Relaxed structures: Zn4SeTe3

One point defect at a time was put into Zn4SeTe3: Te-on-Se antisite; Zn interstitial; Te interstitial. The perfect cell has 32 atoms. Its lattice was held, and the atoms relaxed.

A neutral Te-on-Se antisite in Zn4SeTe3 (P-43m), 32-atom cell, relaxed in r2SCAN:
{"group": "I-43m", "cell": {"a": 12.008}, "sites": [["Se", "6b", 0, 0, 0.5], ["Te", "2a", 0, 0, 0], ["Te", "24g", 0.0003, 0.252, 0.252], ["Zn", "8c", 0.1271, 0.1271, 0.8729], ["Zn", "24g", 0.1194, 0.1194, 0.3797]]}

A neutral Te-on-Se antisite in Zn4SeTe3 (P-43m), 32-atom cell, relaxed in PBEsol:
{"group": "I-43m", "cell": {"a": 11.92}, "sites": [["Se", "6b", 0, 0, 0.5], ["Te", "2a", 0, 0, 0], ["Te", "24g", 0.0004, 0.252, 0.252], ["Zn", "8c", 0.1271, 0.1271, 0.8729], ["Zn", "24g", 0.1193, 0.1193, 0.3798]]}

A neutral Zn interstitial in Zn4SeTe3 (P-43m), 32-atom cell, relaxed in r2SCAN:
{"group": "I-43m", "cell": {"a": 12.008}, "sites": [["Se", "8c", 0.2465, 0.2465, 0.7535], ["Te", "12d", 0, 0.25, 0.5], ["Te", "12e", 0, 0, 0.2524], ["Zn", "2a", 0, 0, 0], ["Zn", "8c", 0.1338, 0.1338, 0.1338], ["Zn", "24g", 0.1286, 0.3706, 0.3706]]}

A neutral Zn interstitial in Zn4SeTe3 (P-43m), 32-atom cell, relaxed in PBEsol:
{"group": "I-43m", "cell": {"a": 11.92}, "sites": [["Se", "8c", 0.2461, 0.2461, 0.7539], ["Te", "12d", 0, 0.25, 0.5], ["Te", "12e", 0, 0, 0.2515], ["Zn", "2a", 0, 0, 0], ["Zn", "8c", 0.1344, 0.1344, 0.1344], ["Zn", "24g", 0.1288, 0.3708, 0.3708]]}

A neutral Te interstitial in Zn4SeTe3 (P-43m), 32-atom cell, relaxed in r2SCAN:
33
Lattice="6.004 6.004 -6.004 6.004 6.004 6.004 6.004 -6.004 6.004" pbc="T T T"
Te 6.015 3.005 -2.971
Zn 7.426 1.428 -1.411
Zn 4.63 4.625 -1.41
Zn 7.483 7.377 -1.421
Zn 10.62 4.465 -1.333
Se 10.782 0.503 -0.338
Se 6.048 6.011 0.033
Te 3.185 3.053 0.062
Te 8.826 3.124 0.05
Zn 10.719 7.476 1.328
Zn 7.411 -1.493 1.535
Zn 4.686 1.425 1.488
Zn 7.396 4.649 1.564
Zn 10.219 1.63 1.707
Zn 1.849 -1.693 1.81
Te 9.287 5.966 2.849
Te 14.816 6.013 2.844
Te 12.068 2.915 2.975
Te 6.078 -3.103 3.124
Te 3.201 0.009 3.147
Te 8.91 -0.039 3.139
Te 5.976 3.046 3.087
Zn 16.155 4.449 4.414
Zn 7.955 7.571 4.388
Zn 7.476 1.521 4.64
Zn 10.691 4.513 4.554
Te 7.054 5.479 5.672
Se 6.061 -0.015 5.952
Se 12.058 5.958 6.043
Te 9.237 2.892 6.054
Te 14.933 2.929 6.079
Zn 7.393 -1.518 7.335
Zn 10.674 1.343 7.555

A neutral Te interstitial in Zn4SeTe3 (P-43m), 32-atom cell, relaxed in PBEsol:
33
Lattice="5.9601 5.9601 -5.9601 5.9601 5.9601 5.9601 5.9601 -5.9601 5.9601" pbc="T T T"
Zn 7.765 4.291 -4.149
Te 5.965 2.961 -2.928
Zn 7.389 1.403 -1.393
Zn 4.59 4.579 -1.392
Zn 7.439 7.341 -1.403
Zn 10.535 4.43 -1.329
Se 10.713 0.59 -0.386
Se 6.005 5.971 0.026
Te 3.149 3.018 0.07
Te 8.767 3.096 0.056
Zn 10.65 7.419 1.313
Zn 7.353 -1.485 1.53
Zn 4.653 1.404 1.469
Zn 7.329 4.613 1.556
Zn 10.167 1.609 1.705
Te 9.216 5.916 2.816
Te 14.716 5.967 2.818
Te 11.981 2.909 2.972
Te 6.034 -3.083 3.106
Te 3.171 0.017 3.121
Te 8.852 -0.046 3.115
Te 5.925 3.016 3.06
Zn 16.065 4.443 4.403
Zn 7.89 7.493 4.362
Zn 10.597 4.488 4.528
Zn 7.428 1.514 4.596
Te 6.988 5.372 5.587
Se 6.019 -0.016 5.894
Te 9.153 2.883 6.016
Te 14.841 2.923 6.045
Se 11.973 5.906 5.999
Zn 7.331 -1.507 7.281
Zn 10.598 1.339 7.498
